Relaxed structures: In2PAs

One point defect at a time was put into In2PAs: P vacancy; P-on-As antisite; In vacancy. The perfect cell has 32 atoms. Its lattice was held, and the atoms relaxed.

A neutral P-on-As antisite in In2PAs (P-4m2), 32-atom cell, relaxed in PBEsol (VASP):
{"group": "I-42m", "cell": {"a": 11.969, "c": 11.96}, "sites": [["As", "2a", 0, 0, 0], ["As", "4c", 0, 0.5, 0], ["As", "8i", 0.2492, 0.2492, 0.4998], ["In", "8i", 0.122, 0.122, 0.3741], ["In", "8i", 0.1254, 0.1254, 0.8706], ["In", "16j", 0.1249, 0.3744, 0.1297], ["P", "2b", 0, 0, 0.5], ["P", "16j", 0.0001, 0.2491, 0.2511]]}
